Monoclinic RuCoPd2Si8 from first principles

RuCoPd2Si8 was built from RuCoNi2Si8 (P2/m; itself made from NiSi2 by substitution) by replacing Ni by Pd.

The DFT code relaxed the cell in LDA, with the DFT code's soft PAW datasets, plane waves to 420 eV, Gaussian smearing of 0.1 eV. A copy was also relaxed with the machine-learned potential PET-OMat-S.

Computing times, on virtual CPUs of a shared Intel Xeon (Granite Rapids) server
Method | k-points | One run
LDA | 6×9×6 | 2.5 min on 1 CPU
r2SCAN | 6×9×6 | 4.5 min on 1 CPU
PET-OMat-S | n/a | under 1 s on 1 CPU
One run is the wall time to compute the 12-atom cell from scratch, at fixed geometry with those k-points, plus any analysis of its bands, orbitals and charges, which differs between methods.

The density of states is a broadened average over interpolated bands, and can be 20% or more from the value at the Fermi level itself. The properties listed below are for a state with no moment on Co.

{"space_group": "P2/m (No. 10)", "abc_angstrom": [6.847, 3.887, 6.897], "angles": [90, 110.23, 90], "sites": [["Si", "2n", 0.1183, 0.5, 0.8506], ["Si", "2n", 0.3587, 0.5, 0.6129], ["Si", "2m", 0.1203, 0, 0.3899], ["Si", "2m", 0.3781, 0, 0.1341], ["Co", "1f", 0, 0.5, 0.5], ["Pd", "1a", 0, 0, 0], ["Pd", "1e", 0.5, 0.5, 0], ["Ru", "1g", 0.5, 0, 0.5]]}

Method | Formation energy (eV/atom) | Volume per atom (Å³) | Bulk modulus (GPa) | Density of states within 0.4 eV of E_F (states/eV per atom)
LDA | −0.419 | 14.35 | n/a | 0.27
PET-OMat-S | −0.313 | 15.08 | 140 | n/a

It has no band gap in LDA.

At 0 K, PET-OMat-S finds no imaginary vibration in a supercell of 48 atoms.